Relaxed structures: MgCo6Si4Ge2

Biaxial strain was applied to MgCo6Si4Ge2 in the (0001) plane. Positive strain is tensile. The atoms and the rest of the lattice relaxed, so that the only stress is the imposed one.

MgCo6Si4Ge2 (P3m1), -2% biaxial strain in the (0001) plane, relaxed in PBEsol:
{"group": "P3m1", "cell": {"a": 4.798, "c": 7.532}, "sites": [["Co", "3d", 0.0015, 0.5007, 0.7527], ["Co", "3d", 0.0015, 0.5008, 0.2437], ["Ge", "1a", 0, 0, 0.3441], ["Ge", "1c", "2/3", "1/3", 0.4992], ["Mg", "1a", 0, 0, 0.0045], ["Si", "1a", 0, 0, 0.6662], ["Si", "1b", "1/3", "2/3", 0.4994], ["Si", "1b", "1/3", "2/3", 0.9987], ["Si", "1c", "2/3", "1/3", 0.9987]]}

MgCo6Si4Ge2 (P3m1), -1% biaxial strain in the (0001) plane, relaxed in PBEsol:
{"group": "P3m1", "cell": {"a": 4.847, "c": 7.497}, "sites": [["Co", "3d", 0.0016, 0.5008, 0.7525], ["Co", "3d", 0.0017, 0.5008, 0.244], ["Ge", "1a", 0, 0, 0.3439], ["Ge", "1c", "2/3", "1/3", 0.4991], ["Mg", "1a", 0, 0, 0.0044], ["Si", "1a", 0, 0, 0.666], ["Si", "1b", "1/3", "2/3", 0.4993], ["Si", "1b", "1/3", "2/3", 0.9988], ["Si", "1c", "2/3", "1/3", 0.9988]]}

MgCo6Si4Ge2 (P3m1), +1% biaxial strain in the (0001) plane, relaxed in PBEsol:
{"group": "P3m1", "cell": {"a": 4.945, "c": 7.436}, "sites": [["Co", "3d", 0.002, 0.501, 0.7523], ["Co", "3d", 0.002, 0.501, 0.2444], ["Ge", "1a", 0, 0, 0.3437], ["Ge", "1c", "2/3", "1/3", 0.499], ["Mg", "1a", 0, 0, 0.0042], ["Si", "1a", 0, 0, 0.6657], ["Si", "1b", "1/3", "2/3", 0.4991], ["Si", "1b", "1/3", "2/3", 0.999], ["Si", "1c", "2/3", "1/3", 0.9991]]}

MgCo6Si4Ge2 (P3m1), +2% biaxial strain in the (0001) plane, relaxed in PBEsol:
{"group": "P3m1", "cell": {"a": 4.994, "c": 7.409}, "sites": [["Co", "3d", 0.0021, 0.5011, 0.7523], ["Co", "3d", 0.0022, 0.5011, 0.2445], ["Ge", "1a", 0, 0, 0.3437], ["Ge", "1c", "2/3", "1/3", 0.4989], ["Mg", "1a", 0, 0, 0.0041], ["Si", "1a", 0, 0, 0.6656], ["Si", "1b", "1/3", "2/3", 0.4991], ["Si", "1b", "1/3", "2/3", 0.9991], ["Si", "1c", "2/3", "1/3", 0.9991]]}

MgCo6Si4Ge2 (P3m1), +2% biaxial strain in the (0001) plane, other dimensions held, relaxed in PBEsol:
{"group": "P3m1", "cell": {"a": 4.994, "c": 7.465}, "sites": [["Co", "3d", 0.0021, 0.501, 0.7522], ["Co", "3d", 0.0021, 0.5011, 0.2445], ["Ge", "1a", 0, 0, 0.3438], ["Ge", "1c", "2/3", "1/3", 0.4989], ["Mg", "1a", 0, 0, 0.0042], ["Si", "1a", 0, 0, 0.6656], ["Si", "1b", "1/3", "2/3", 0.4991], ["Si", "1b", "1/3", "2/3", 0.999], ["Si", "1c", "2/3", "1/3", 0.9991]]}
